Relaxed structures: MgCd2Hg2Te5

One point defect at a time was put into MgCd2Hg2Te5: Hg vacancy (site 1 of 2); Hg interstitial. The perfect cell has 30 atoms. Its lattice was held, and the atoms relaxed.

A neutral Hg vacancy (site 1 of 2) in MgCd2Hg2Te5 (Cm), 30-atom cell, relaxed in r2SCAN:
29
Lattice="-7.6701 6.9589 0.0055 7.6701 6.9589 -0.0055 5.5853 0 -9.8531" pbc="T T T"
Te 6.308 2.333 -8.387
Te 6.308 6.945 -8.387
Te 6.31 11.598 -8.397
Mg 1.422 4.639 -7.862
Mg 9.116 6.976 -7.948
Mg 1.446 9.262 -7.943
Te 2.102 2.312 -6.437
Te 2.102 6.966 -6.437
Te 2.033 11.598 -6.444
Hg 4.94 2.449 -5.873
Hg 4.94 6.83 -5.873
Hg 4.848 11.598 -5.936
Te -2.104 6.967 -4.424
Te 5.566 9.271 -4.429
Te 5.461 4.639 -4.201
Cd 0.714 2.397 -3.906
Cd 0.714 6.881 -3.906
Cd 0.625 11.598 -3.942
Te 1.388 0.008 -2.465
Te 1.619 4.639 -2.466
Te 1.388 9.27 -2.465
Hg -3.447 7.075 -1.868
Hg 4.223 9.162 -1.874
Te 4.815 6.756 -0.584
Te -2.855 9.482 -0.579
Te -2.783 4.639 -0.495
Cd 0.055 4.639 -0.117
Cd 7.558 6.973 -0.018
Cd -0.112 9.264 -0.012

A neutral Hg vacancy (site 1 of 2) in MgCd2Hg2Te5 (Cm), 30-atom cell, relaxed in PBEsol:
29
Lattice="-7.6002 6.8991 0.0069 7.6002 6.8991 -0.0069 5.5362 0 -9.7668" pbc="T T T"
Te 6.23 2.314 -8.314
Te 6.23 6.884 -8.314
Te 6.235 11.498 -8.325
Mg 9.038 6.917 -7.909
Mg 1.438 9.181 -7.902
Mg 1.414 4.599 -7.789
Te 2.094 2.285 -6.36
Te 2.094 6.914 -6.36
Te 2.009 11.498 -6.374
Hg 4.796 11.498 -5.879
Hg 4.901 2.424 -5.804
Hg 4.901 6.774 -5.804
Te -2.07 6.903 -4.379
Te 5.531 9.195 -4.386
Te 5.392 4.599 -4.122
Cd 0.717 2.395 -3.85
Cd 0.717 6.804 -3.85
Cd 0.602 11.498 -3.897
Te 1.375 0.009 -2.435
Te 1.678 4.599 -2.426
Te 1.375 9.19 -2.435
Hg -3.423 7.014 -1.859
Hg 4.177 9.084 -1.866
Te 4.765 6.652 -0.641
Te -2.835 9.446 -0.634
Te -2.745 4.599 -0.508
Cd 0.064 4.599 -0.136
Cd 7.471 6.917 -0.02
Cd -0.129 9.181 -0.013

A neutral Hg interstitial in MgCd2Hg2Te5 (Cm), 30-atom cell, relaxed in r2SCAN:
31
Lattice="-7.6701 6.9589 0.0055 7.6701 6.9589 -0.0055 5.5853 0 -9.8531" pbc="T T T"
Cd 5.619 4.655 -9.76
Cd -2.051 7.001 -9.754
Cd 5.511 9.307 -9.789
Hg 8.443 9.307 -9.348
Te 6.34 2.348 -8.296
Te 6.27 6.943 -8.274
Te 6.27 11.672 -8.274
Mg 1.428 4.611 -7.79
Mg 9.098 7.045 -7.796
Mg 1.403 9.307 -7.773
Te 2.037 6.962 -6.4
Te 2.037 11.653 -6.4
Te 2.196 2.348 -6.235
Hg 4.803 6.888 -5.857
Hg 4.803 11.727 -5.857
Hg 4.986 2.348 -5.796
Te 5.66 9.307 -4.56
Te 5.62 4.674 -4.329
Te -2.05 6.982 -4.324
Cd 0.744 6.965 -3.887
Cd 0.744 11.65 -3.887
Cd 0.752 2.348 -3.824
Te 1.411 9.307 -2.467
Te 1.407 4.675 -2.377
Te -6.263 6.981 -2.372
Hg 4.392 9.307 -2.128
Hg 4.195 4.641 -1.898
Hg -3.475 7.015 -1.892
Te 4.942 6.953 -0.451
Te -2.728 4.703 -0.446
Te -2.834 9.307 -0.362

A neutral Hg interstitial in MgCd2Hg2Te5 (Cm), 30-atom cell, relaxed in PBEsol:
31
Lattice="-7.6002 6.8991 0.0069 7.6002 6.8991 -0.0069 5.5362 0 -9.7668" pbc="T T T"
Cd 5.556 4.61 -9.681
Cd -2.044 6.945 -9.674
Cd 5.461 9.227 -9.701
Hg 8.369 9.227 -9.247
Te 6.269 2.328 -8.229
Te 6.212 6.883 -8.218
Te 6.212 11.571 -8.218
Mg 1.425 4.597 -7.716
Mg 9.025 6.959 -7.723
Mg 1.393 9.227 -7.705
Te 2.042 6.914 -6.315
Te 2.042 11.541 -6.315
Te 2.171 2.328 -6.182
Hg 4.935 2.328 -5.75
Hg 4.792 6.845 -5.805
Hg 4.792 11.61 -5.805
Te 5.62 9.227 -4.509
Te 5.571 4.632 -4.298
Te -2.029 6.924 -4.291
Cd 0.753 2.328 -3.785
Cd 0.733 6.904 -3.843
Cd 0.733 11.55 -3.843
Te 1.393 4.635 -2.353
Te 1.394 9.227 -2.432
Te -6.207 6.921 -2.347
Hg 4.305 9.227 -2.117
Hg 4.157 4.606 -1.889
Hg -3.443 6.95 -1.882
Te -2.715 4.651 -0.459
Te 4.885 6.905 -0.466
Te -2.806 9.227 -0.376
